Relaxed structures: SiO2

Films of SiO2 with (100) faces were cut to different thicknesses. Each has the bulk's composition, and bare surfaces. The in-plane lattice was held at the bulk's, and all atoms relaxed.

The (100) surface of SiO2 (Pna21), 10.2 Å film, relaxed in PBEsol (VASP):
24
Lattice="7.0679 0 0 0 5.0595 0 0 0 22.3816" pbc="T T F"
O 1.126 0.355 6.654
O 3.826 1.011 7.174
O 3.187 3.63 7.187
Si 2.421 0.067 7.422
Si 4.186 2.49 7.532
O 5.553 2.77 8.272
O 2.342 0.166 9.097
Si 6.296 2.505 9.727
O 6.883 1.008 9.799
O 0.443 3.541 9.901
Si 1.048 5.041 10.05
O 5.096 2.714 10.795
O 1.562 0.184 11.587
Si 4.582 2.511 12.331
O 3.977 1.011 12.48
O 3.349 3.538 12.583
Si 2.762 5.034 12.655
O 5.876 2.696 13.284
O 2.019 0.24 14.11
Si 0.652 5.02 14.85
Si 5.955 2.597 14.96
O 6.721 1.1 15.195
O 0.292 3.541 15.208
O 4.66 2.885 15.727
